Crystal record: RbLiPtF6 (P-31c)

RbLiPtF6 was modelled from RbLiRhF6 (P312) by replacing Rh by Pt, then rearranging the Li and Pt atoms into a pattern of space group P-31c.

How was it computed?
Structure relaxed by r2SCAN in our DFT code. Also run on that structure: the hybrid HSE06 (our DFT code). Relaxed separately: PBEsol (our DFT code).

Computing times, on virtual CPUs of a shared AMD EPYC server
Method | k-points | One run
r2SCAN (our DFT code) | 5×5×2 | 44 s on 1 CPU
r2SCAN (VASP) | 5×5×2 | not given
PBEsol (our DFT code) | 5×5×2 | 31 s on 1 CPU
SCAN+rVV10 (VASP) | 5×5×2 | not given
HSE06 (our DFT code) | 4×4×2 | 68 s on 2 CPUs
HSEsol+SOC (our DFT code) | 4×4×2 | 3.9 min on 8 CPUs
One run is the wall time to compute the 18-atom cell from scratch, at fixed geometry with those k-points, plus any analysis of its bands, orbitals and charges, which differs between methods. Semilocal runs correct the energies, forces and stresses of HSE06 (our DFT code) and HSEsol+SOC (our DFT code) for a coarse k-mesh, and a single run's time leaves them out.

Spin-orbit coupling is left out of the properties listed below, though the crystal holds Pt. The HSE06 k-mesh is coarse, which can put its gap about 0.1 eV off.

Where are the atoms?
The crystal is trigonal (P-31c). Its primitive cell in POSCAR format:
RbLiPtF6
1.0
5.246 0 0
-2.623 4.5431 0
0 0 12.4384
Li Pt F Rb
2 2 12 2
Direct
0.3333 0.6667 0.25
0.6667 0.3333 0.75
0.3333 0.6667 0.75
0.6667 0.3333 0.25
0.3689 0.0152 0.337
0.3536 0.9848 0.837
0.9848 0.3536 0.337
0.0152 0.3689 0.837
0.6464 0.6311 0.337
0.6311 0.6464 0.837
0.9848 0.6311 0.163
0.0152 0.6464 0.663
0.6464 0.0152 0.163
0.6311 0.9848 0.663
0.3689 0.3536 0.163
0.3536 0.3689 0.663
0 0 0
0 0 0.5

What is known of its stability?
At 0 K, PBEsol finds no imaginary vibration at the zone centre.

What does the calculation predict?
Property | r2SCAN | HSE06 | PBEsol
Band gap (eV) | 3.35 | 5.04 | 2.78
Formation energy (eV/atom) | −2.343 | n/a | −2.148
Volume per atom (Å³) | 16.47 | n/a | 16.57
Mean static permittivity | n/a | n/a | 4.9

In r2SCAN the gap is direct in this ordered cell; the valence edge is mainly Pt d and F p; the conduction edge is mainly Pt d and F p.